Relaxed structures: Mg2ZnO3

Biaxial strain was applied to Mg2ZnO3 in the (001) plane. Positive strain is tensile. The atoms and the rest of the lattice relaxed, so that the only stress is the imposed one.

Mg2ZnO3 (I4/mmm), -0.75% biaxial strain in the (001) plane, relaxed in PBEsol (VASP):
{"group": "I4/mmm", "cell": {"a": 2.974, "c": 12.753}, "sites": [["Mg", "4e", 0, 0, 0.3344], ["O", "2b", 0, 0, 0.5], ["O", "4e", 0, 0, 0.1683], ["Zn", "2a", 0, 0, 0]]}

Mg2ZnO3 (I4/mmm), +1.5% biaxial strain in the (001) plane, other dimensions held, relaxed in PBEsol (VASP):
{"group": "I4/mmm", "cell": {"a": 3.041, "c": 12.676}, "sites": [["Mg", "4e", 0, 0, 0.3347], ["O", "2b", 0, 0, 0.5], ["O", "4e", 0, 0, 0.168], ["Zn", "2a", 0, 0, 0]]}
